Relaxed structures: SrLaIn

One point defect at a time was put into SrLaIn: In-on-Sr antisite; La-on-In antisite. The perfect cell has 36 atoms. Its lattice was held, and the atoms relaxed.

SrLaIn (P63/mmc), relaxed in PBEsol:
{"group": "P6_3/mmc", "cell": {"a": 5.622, "c": 7.221}, "sites": [["In", "2d", "1/3", "2/3", 0.75], ["La", "2c", "1/3", "2/3", 0.25], ["Sr", "2a", 0, 0, 0]]}

SrLaIn (P63/mmc), relaxed in r2SCAN+rVV10:
{"group": "P6_3/mmc", "cell": {"a": 5.671, "c": 7.332}, "sites": [["In", "2d", "1/3", "2/3", 0.75], ["La", "2c", "1/3", "2/3", 0.25], ["Sr", "2a", 0, 0, 0]]}

A neutral In-on-Sr antisite in SrLaIn (P63/mmc), 36-atom cell, relaxed in r2SCAN:
{"group": "P-31m", "cell": {"a": 9.872, "c": 14.795}, "sites": [["In", "1a", 0, 0, 0], ["In", "6k", 0, 0.333, 0.3737], ["In", "6k", 0, 0.3466, 0.8713], ["La", "6k", 0, 0.3165, 0.1131], ["La", "6k", 0, 0.3329, 0.6269], ["Sr", "1b", 0, 0, 0.5], ["Sr", "2c", "1/3", "2/3", 0], ["Sr", "2d", "1/3", "2/3", 0.5], ["Sr", "2e", 0, 0, 0.2406], ["Sr", "4h", "1/3", "2/3", 0.2479]]}

A neutral In-on-Sr antisite in SrLaIn (P63/mmc), 36-atom cell, relaxed in PBEsol:
{"group": "P-31m", "cell": {"a": 9.738, "c": 14.442}, "sites": [["In", "1a", 0, 0, 0], ["In", "6k", 0, 0.3327, 0.3733], ["In", "6k", 0, 0.3438, 0.8716], ["La", "6k", 0, 0.3189, 0.1152], ["La", "6k", 0, 0.3326, 0.626], ["Sr", "1b", 0, 0, 0.5], ["Sr", "2c", "1/3", "2/3", 0], ["Sr", "2d", "1/3", "2/3", 0.5], ["Sr", "2e", 0, 0, 0.2405], ["Sr", "4h", "1/3", "2/3", 0.2484]]}

A neutral In-on-Sr antisite in SrLaIn (P63/mmc), 36-atom cell, relaxed in r2SCAN+rVV10:
{"group": "P-31m", "cell": {"a": 9.822, "c": 14.664}, "sites": [["In", "1a", 0, 0, 0], ["In", "6k", 0, 0.333, 0.3734], ["In", "6k", 0, 0.346, 0.8715], ["La", "6k", 0, 0.3172, 0.1142], ["La", "6k", 0, 0.3328, 0.6266], ["Sr", "1b", 0, 0, 0.5], ["Sr", "2c", "1/3", "2/3", 0], ["Sr", "2d", "1/3", "2/3", 0.5], ["Sr", "2e", 0, 0, 0.2405], ["Sr", "4h", "1/3", "2/3", 0.2481]]}

A neutral La-on-In antisite in SrLaIn (P63/mmc), 36-atom cell, relaxed in r2SCAN:
{"group": "P-62m", "cell": {"a": 9.872, "c": 14.795}, "sites": [["In", "1b", 0, 0, 0.5], ["In", "2c", "1/3", "2/3", 0], ["In", "2d", "1/3", "2/3", 0.5], ["In", "6i", 0, 0.3326, 0.2537], ["La", "1a", 0, 0, 0], ["La", "2e", 0, 0, 0.2377], ["La", "3f", 0, 0.3122, 0], ["La", "3g", 0, 0.3354, 0.5], ["La", "4h", "1/3", "2/3", 0.2543], ["Sr", "6i", 0, 0.6429, 0.1247], ["Sr", "6i", 0, 0.6751, 0.3746]]}

A neutral La-on-In antisite in SrLaIn (P63/mmc), 36-atom cell, relaxed in PBEsol:
{"group": "P-62m", "cell": {"a": 9.738, "c": 14.442}, "sites": [["In", "1b", 0, 0, 0.5], ["In", "2c", "1/3", "2/3", 0], ["In", "2d", "1/3", "2/3", 0.5], ["In", "6i", 0, 0.3326, 0.2532], ["La", "1a", 0, 0, 0], ["La", "2e", 0, 0, 0.2385], ["La", "3f", 0, 0.3128, 0], ["La", "3g", 0, 0.3352, 0.5], ["La", "4h", "1/3", "2/3", 0.2535], ["Sr", "6i", 0, 0.6448, 0.1247], ["Sr", "6i", 0, 0.674, 0.3746]]}

A neutral La-on-In antisite in SrLaIn (P63/mmc), 36-atom cell, relaxed in r2SCAN+rVV10:
{"group": "P-62m", "cell": {"a": 9.822, "c": 14.664}, "sites": [["In", "1b", 0, 0, 0.5], ["In", "2c", "1/3", "2/3", 0], ["In", "2d", "1/3", "2/3", 0.5], ["In", "6i", 0, 0.3325, 0.2534], ["La", "1a", 0, 0, 0], ["La", "2e", 0, 0, 0.2384], ["La", "3f", 0, 0.3125, 0], ["La", "3g", 0, 0.3351, 0.5], ["La", "4h", "1/3", "2/3", 0.2537], ["Sr", "6i", 0, 0.6434, 0.1248], ["Sr", "6i", 0, 0.6745, 0.3746]]}
